Relaxed structures: TaSe2

In TaSe2, one Ta atom in 8 (site 1 of 2) was replaced by Na or Cd. All runs used one cell of 24 atoms, in which the atoms and the lattice relaxed.

Na substituting for Ta (site 1 of 2) in TaSe2 (R3m), 1 in 8, relaxed in r2SCAN+rVV10:
{"group": "R3m", "cell": {"a": 7.047, "c": 37.833}, "sites": [["Na", "3a", 0, 0, 0], ["Se", "3a", 0, 0, 0.2901], ["Se", "3a", 0, 0, 0.4555], ["Se", "3a", 0, 0, 0.5454], ["Se", "3a", 0, 0, 0.709], ["Se", "9b", 0.0158, 0.5079, 0.2905], ["Se", "9b", 0.1675, 0.335, 0.7911], ["Se", "9b", 0.1681, 0.3362, 0.8765], ["Se", "9b", 0.1756, 0.3512, 0.0421], ["Ta", "3a", 0, 0, 0.8341], ["Ta", "9b", 0.1667, 0.3334, 0.3328], ["Ta", "9b", 0.1743, 0.3485, 0.1672]]}

Na substituting for Ta (site 1 of 2) in TaSe2 (R3m), 1 in 8, relaxed in rVV10:
{"group": "R3m", "cell": {"a": 7.134, "c": 37.964}, "sites": [["Na", "3a", 0, 0, 0.0001], ["Se", "3a", 0, 0, 0.2894], ["Se", "3a", 0, 0, 0.4551], ["Se", "3a", 0, 0, 0.5457], ["Se", "3a", 0, 0, 0.7098], ["Se", "9b", 0.0152, 0.5076, 0.2898], ["Se", "9b", 0.1672, 0.3345, 0.7903], ["Se", "9b", 0.1679, 0.3357, 0.8773], ["Se", "9b", 0.1756, 0.3513, 0.043], ["Ta", "3a", 0, 0, 0.8341], ["Ta", "9b", 0.1667, 0.3334, 0.3328], ["Ta", "9b", 0.1725, 0.345, 0.1672]]}

Cd substituting for Ta (site 1 of 2) in TaSe2 (R3m), 1 in 8, relaxed in r2SCAN+rVV10 (doubtful):
{"group": "R3m", "cell": {"a": 7.052, "c": 38.021}, "sites": [["Cd", "3a", 0, 0, 0.0003], ["Se", "3a", 0, 0, 0.2905], ["Se", "3a", 0, 0, 0.4557], ["Se", "3a", 0, 0, 0.545], ["Se", "3a", 0, 0, 0.7087], ["Se", "9b", 0.0156, 0.5078, 0.2902], ["Se", "9b", 0.1675, 0.335, 0.7913], ["Se", "9b", 0.1682, 0.3363, 0.8762], ["Se", "9b", 0.1757, 0.3514, 0.0427], ["Ta", "3a", 0, 0, 0.834], ["Ta", "9b", 0.1667, 0.3335, 0.3329], ["Ta", "9b", 0.1739, 0.3479, 0.1671]]}
